Tetragonal KNaLiVS4 from first principles

KNaLiVS4 was modelled from KNa2VSe4 (I-42m) by replacing 50% of the Na by Li in an ordered pattern, then replacing Se by S.

Our DFT code relaxed the cell in r2SCAN, with our DFT code's soft PAW datasets, plane waves to 500 eV, Gaussian smearing of 0.02 eV. That geometry also served for the hybrid HSE06 (our DFT code). A copy was also relaxed with PBEsol (our DFT code).

Computing times, on virtual CPUs of a shared AMD EPYC server
Method | k-points | One run
r2SCAN (our DFT code) | 5×5×5 | 37 s on 1 CPU
PBEsol (our DFT code) | 5×5×5 | 19 s on 1 CPU
MVS (VASP) | 5×5×5 | not given
HSEsol (VASP) | 3×3×3 | not given
HSE06 (our DFT code) | 3×3×3 | 37 s on 1 CPU
PBEsol+DMFT (w2dynamics) | 6×6×6 | not given
One run is the wall time to compute the 8-atom cell from scratch, at fixed geometry with those k-points, plus any analysis of its bands, orbitals and charges, which differs between methods. DMFT's k-points and times are for primitive cells, which can have fewer atoms, and one run covers its bands and all the iterations of its loop.

The formation energy's elemental references include the S8 molecule.

The crystal is tetragonal (I-4). Its primitive cell in extended XYZ format, in Å:
8
Lattice="-3.4054 3.4054 4.1447 3.4054 -3.4054 4.1447 3.4054 3.4054 -4.1447" pbc="T T T"
Li 0 3.405 2.072
Na 3.405 0 2.072
K 0 0 0
V 0 0 4.145
S 1.13 1.37 2.926
S 1.37 -1.13 5.363
S 2.275 2.035 -1.218
S 2.035 4.536 1.218

K has 8 S at 3.29 to 3.42 Å; Na has 4 S at 2.79 Å; Li has 4 S at 2.48 Å.

Property | Method and value
Band gap (eV) | r2SCAN gives 1.64, HSE06 gives 2.41, PBEsol gives 1.31
Formation energy (eV/atom) | r2SCAN gives −1.301, PBEsol gives −1.094
Volume per atom (Å³) | r2SCAN gives 24.03, PBEsol gives 23.38
Mean static permittivity | r2SCAN gives 9.3, PBEsol gives 10.3
Bulk modulus (GPa) | PBEsol gives 26
Harmonic-mean electron mass (m_e) | r2SCAN gives 1.516, PBEsol gives 1.374

In r2SCAN the valence edge is mainly S p; the conduction edge is mainly V d. Dynamical mean-field theory (PBEsol+DMFT in w2dynamics; U = 4.9 eV and J = 0.64 eV on V d; a static U of 3 eV on S p) describes the paramagnet at 600 K. Such results depend on U and J, and a gap is typically 0.6 eV off. The paramagnet is an insulator, whose states are 2% V d just below the gap and 68% just above. It has a gap of about 1.5 eV and no large unscreened d moment.

At 0 K, r2SCAN finds no imaginary vibration at the zone centre.